Computed properties of Hf2WPt (P4/mmm)

This crystal was modelled from Hf2MoPt (P4/mmm) by replacing Mo by W.

The geometry is from r2SCAN (our DFT code, 500 eV cutoff) under symmetry constraints. Single-point runs followed with all-electron PBEsol+SOC (FLEUR). Values from the hybrid HSE06 (our DFT code) and PBEsol (our DFT code) follow a separate relaxation.

Computing times, on virtual CPUs of a shared AMD EPYC server
Method | k-points | One run
r2SCAN (our DFT code) | 12×12×6 | 59 s on 1 CPU
r2SCAN (VASP) | 12×12×6 | not given
PBEsol (our DFT code) | 12×12×6 | 45 s on 1 CPU
PBEsol+SOC (FLEUR) | 12×12×6 | not given
rSCAN (VASP) | 12×12×6 | not given
HSE06 (our DFT code) | 10×10×5 | 84 s on 4 CPUs
RPA@r2SCAN (VASP) | n/a | not given
One run is the wall time to compute the 4-atom cell from scratch, at fixed geometry with those k-points, plus any analysis of its bands, orbitals and charges, which differs between methods. The RPA's time for a cell covers about twenty starts of its program, on the primitive cell and several k-meshes, which count as one run.

The Fermi velocity is from interpolated bands, which at times puts it 10 to 20% too low. HSE06 tends to make a metal's bands too wide and its moments too large, so a GGA is often nearer to measurement. The density of states is a broadened average over interpolated bands, and can be 20% or more from the value at the Fermi level itself.

data_Hf2WPt
_symmetry_space_group_name_H-M 'P4/mmm'
_symmetry_Int_Tables_number 123
_cell_length_a 3.337
_cell_length_b 3.337
_cell_length_c 6.503
_cell_angle_alpha 90
_cell_angle_beta 90
_cell_angle_gamma 90
loop_
_atom_site_label
_atom_site_fract_x
_atom_site_fract_y
_atom_site_fract_z
W1 0.5 0.5 0
Hf1 0 0 0.2465
Pt1 0.5 0.5 0.5

Property | Method and value
Formation energy (eV/atom) | r2SCAN gives −0.567, HSE06 gives −0.558, PBEsol gives −0.534
Volume per atom (Å³) | r2SCAN gives 18.11, HSE06 gives 18.17, PBEsol gives 17.74
Bulk modulus (GPa) | r2SCAN gives 190, HSE06 gives 189, PBEsol gives 195
Density of states at E_F (states/eV per atom) | r2SCAN gives 0.63, HSE06 gives 0.50, PBEsol gives 0.67, PBEsol+SOC gives 0.69
Shear modulus (GPa) | r2SCAN gives 70, HSE06 gives 72, PBEsol gives 73
Debye temperature from elasticity (K) | r2SCAN gives 259, HSE06 gives 263, PBEsol gives 263
Highest phonon at Γ (cm⁻¹) | HSE06 gives 182, PBEsol gives 179
Mean Fermi velocity (10⁵ m/s) | r2SCAN gives 4.8, HSE06 gives 6.0, PBEsol gives 4.6, PBEsol+SOC gives 4.3

It has no band gap in r2SCAN, and the states at the Fermi level are mainly W d and Hf d. It has none in HSE06 either.

At 0 K, PBEsol finds no imaginary vibration at the zone centre. The RPA's numerical error is about 5 meV per atom in a crystal with a clear gap and 15 in one without, or at times three times that, so it doesn't resolve smaller differences. In RPA@r2SCAN (VASP), at the r2SCAN geometry, this crystal's formation energy from the elements is −0.529 eV/atom.